Computed properties of TaMo3As4 (P-6m2)

This crystal was built from TaMo3P4 (Pmm2; itself made from MoP by substitution) by replacing P by As, then rearranging the Mo and Ta atoms into a pattern of space group P-6m2.

We optimised the atoms and lattice with plane-wave PBE in GPAW, keeping the symmetry. For comparison we relaxed it with the machine-learned potential PET-MAD-S 1.6 and PBEsol (VASP).

Computing times, on virtual CPUs of a shared server
Method | k-points | One run
PBE (GPAW) | 7×7×12 | 7.3 min on 8 CPUs
PBEsol (VASP) | 7×7×12 | not given
MS2 (VASP) | 7×7×12 | not given
PET-MAD-S 1.6 | n/a | under 1 s on 1 CPU
One run is the wall time to compute the 8-atom cell from scratch, at fixed geometry with those k-points, plus any analysis of its bands, orbitals and charges, which differs between methods.

The density of states is a broadened average over interpolated bands, and can be 20% or more from the value at the Fermi level itself. The k-mesh alone can make changes of about 3% in the density of states, so its trend here is hardly resolved.

Hexagonal, P-6m2 (No. 187), with a = 6.750 Å, c = 3.383 Å
As 3j (0.0055, 0.5028, 0), 1a (0, 0, 0)
Mo 3k (0.1653, 0.3306, 1/2)
Ta 1f (2/3, 1/3, 1/2)

Formation energy (eV/atom): PBE gives −0.303, PET-MAD-S 1.6 gives −0.345, PBEsol gives −0.358
Volume per atom (Å³): PBE gives 16.68, PET-MAD-S 1.6 gives 16.50, PBEsol gives 16.16
Bulk modulus (GPa): PET-MAD-S 1.6 gives 171
Density of states at E_F (states/eV per atom): PBE gives 0.41, PBEsol gives 0.39

It has no band gap in PBE, and the states at the Fermi level are mainly Mo d.

At 0 K, PET-MAD-S 1.6 finds no imaginary vibration in a supercell of 16 atoms.